Relaxed structures from a DFT study of β-Ga2O3 (C2/m) with Ge on 4.17% of the Ga sites (1.6×10²¹ cm⁻³); periodic array of neutral dopants, site beside 4 O, at the undoped r2SCAN lattice

They can include metastable forms, forms that only their symmetry keeps from distorting, and reference structures, such as a clean host or a free molecule. Many lattices were held, and may come from another functional.

A doped cell (23 Ga, 1 Ge and 36 O atoms), relaxed in r2SCAN on the undoped crystal's lattice:
60
Lattice="4.7396 4.5596 5.6432 -4.7396 4.5596 -5.6432 -7.5168 4.5596 5.6385" pbc="T T T"
Ga -4.035 4.559 -3.98
O -3.54 4.568 -2.21
Ga -6.829 7.599 -1.671
O -5.836 6.077 -1.372
Ga -3.925 6.079 -1.044
O -8.16 7.599 -0.351
O -2.038 3.04 -0.345
O -2.038 6.082 -0.348
O -4.099 4.555 0.346
O -10.206 9.137 0.346
O -4.101 7.599 0.353
Ga -2.209 1.521 1.049
Ga -2.209 4.559 1.049
Ga -8.334 6.095 1.046
Ga -2.21 7.599 1.048
Ga -8.334 9.104 1.046
O -0.294 1.52 1.367
O -0.294 4.56 1.367
O -6.438 6.077 1.386
O -0.294 7.599 1.372
O -6.438 9.121 1.386
Ga 0.69 3.04 1.683
Ga -5.421 4.565 1.656
Ga 0.705 6.08 1.664
Ga -5.427 7.599 1.664
O -2.569 3.04 2.203
O -2.578 6.08 2.205
O -8.714 7.599 2.206
O -2.578 9.118 2.205
O -8.664 10.705 2.175
O 1.187 3.04 3.445
O -4.936 4.557 3.431
O 1.199 6.071 3.433
O -4.965 7.599 3.448
O -4.936 10.642 3.431
Ga -2.078 6.086 3.967
Ga -8.235 7.599 3.981
Ga -2.078 9.112 3.967
Ga -8.224 10.65 3.99
O -7.227 6.076 4.249
O -7.228 9.123 4.249
O -1.097 4.562 4.271
O -1.076 7.599 4.264
O -7.204 12.159 4.259
Ga 0.814 4.56 4.6
Ga -5.325 6.068 4.575
Ga 0.831 7.599 4.585
Ga -5.325 9.131 4.575
Ga -5.3 12.159 4.591
O 2.701 4.558 5.295
O -3.411 6.144 5.316
O -3.411 9.055 5.316
O 0.64 6.084 5.989
O -5.435 7.599 6.036
O -5.466 10.621 5.99
Ge -3.591 7.599 6.666
O -1.731 7.599 7.01
Ga -0.681 6.074 7.3
O -3.924 9.053 7.818
Ga -3.484 9.108 9.633

A doped cell (23 Ga, 1 Ge and 36 O atoms), relaxed in r2SCAN on the undoped crystal's lattice:
60
Lattice="4.7396 4.5596 5.6432 -4.7396 4.5596 -5.6432 -7.5168 4.5596 5.6385" pbc="T T T"
Ga -4.007 4.552 -3.974
O -3.558 4.567 -2.2
Ga -6.843 7.6 -1.657
O -5.831 6.082 -1.386
Ga -3.936 6.061 -1.02
O -2.034 6.077 -0.352
O -2.032 3.039 -0.345
O -8.168 7.599 -0.347
O -4.092 7.601 0.33
O -10.222 9.124 0.336
O -4.101 4.557 0.35
Ga -2.229 1.528 1.041
Ga -2.229 4.554 1.041
Ga -8.336 6.078 1.046
Ga -2.193 7.601 1.042
Ga -8.337 9.117 1.045
O -0.255 1.572 1.397
O -0.256 4.511 1.397
O -6.429 6.081 1.378
O -0.283 7.602 1.374
O -6.429 9.117 1.378
Ge 0.712 3.042 1.675
Ga -5.432 4.56 1.661
Ga 0.732 6.092 1.669
Ga -5.423 7.6 1.663
O -2.553 3.041 2.203
O -2.544 6.075 2.195
O -8.717 7.598 2.201
O -2.544 9.127 2.195
O -8.708 10.639 2.201
O 1.171 3.042 3.39
O -4.929 4.55 3.425
O 1.181 6.076 3.444
O -4.955 7.599 3.45
O -4.929 10.645 3.426
Ga -2.099 6.082 3.981
Ga -8.221 7.597 3.968
Ga -2.099 9.119 3.981
Ga -8.217 10.636 3.971
O -1.091 4.559 4.257
O -7.217 6.079 4.275
O -1.094 7.6 4.262
O -7.218 9.116 4.274
O -7.215 12.157 4.253
Ga 0.803 4.583 4.624
Ga -5.307 6.055 4.567
Ga 0.811 7.601 4.59
Ga -5.308 9.141 4.57
Ga -5.31 12.158 4.587
O 2.706 4.564 5.291
O -3.44 6.096 5.291
O -3.44 9.102 5.292
O 0.638 6.085 5.994
O -5.482 10.633 5.979
O -5.527 7.6 6.051
Ga -3.576 7.598 6.696
O -1.684 7.599 7.018
Ga -0.693 6.079 7.306
O -3.967 9.117 7.844
Ga -3.477 9.118 9.615
